Relaxed structures: Ga3AlP2As2

The amount of Cd in Ga3AlP2As2 was varied, by putting it in place of one Ga atom (site 1 of 3) in cells of 32 and 16 atoms. In each cell the atoms and the lattice relaxed.

Cd substituting for Ga (site 1 of 3) in Ga3AlP2As2 (Pmm2), 8.33% Cd, spin-polarized, relaxed in PBE (VASP):
{"group": "Fmm2", "cell": {"a": 7.985, "b": 15.873, "c": 22.725}, "sites": [["Al", "16e", 0.2468, 0.1254, 0.6235], ["As", "8c", 0, 0.1237, 0.437], ["As", "8c", 0, 0.1251, 0.1867], ["As", "8c", 0, 0.1264, 0.6886], ["As", "8c", 0, 0.1293, 0.9337], ["Cd", "4a", 0, 0, 0.0053], ["Ga", "4a", 0, 0, 0.2516], ["Ga", "4a", 0, 0, 0.5042], ["Ga", "4a", 0, 0, 0.7523], ["Ga", "8c", 0, 0.2494, 0.2522], ["Ga", "8c", 0, 0.2498, 0.502], ["Ga", "16e", 0.2497, 0.1261, 0.3716], ["P", "8b", 0.25, 0.25, 0.0626], ["P", "8b", 0.25, 0.25, 0.311], ["P", "8d", 0.237, 0, 0.5672], ["P", "8d", 0.2494, 0, 0.3121]]}

Cd substituting for Ga (site 1 of 3) in Ga3AlP2As2 (Pmm2), 16.7% Cd, relaxed in PBE (VASP):
16
Lattice="0 -4.012 -3.9498 0 4.012 -3.9498 11.4926 0 3.9498" pbc="T T T"
As 4.324 0 -5.962
P 1.54 -1.907 -3.95
Ga 0.108 0 -3.95
Ga 5.746 0 -3.95
P 1.54 1.907 -3.95
Al 2.864 -2.006 -1.975
Ga 8.509 -2.006 -1.975
Al 2.864 2.006 -1.975
Ga 8.509 2.006 -1.975
As 4.324 0 -1.938
As 9.949 0 -1.894
P 7.134 -2.038 0
Cd 0.12 0 0
Ga 5.834 0 0
P 7.134 2.038 0
As 9.949 0 1.894
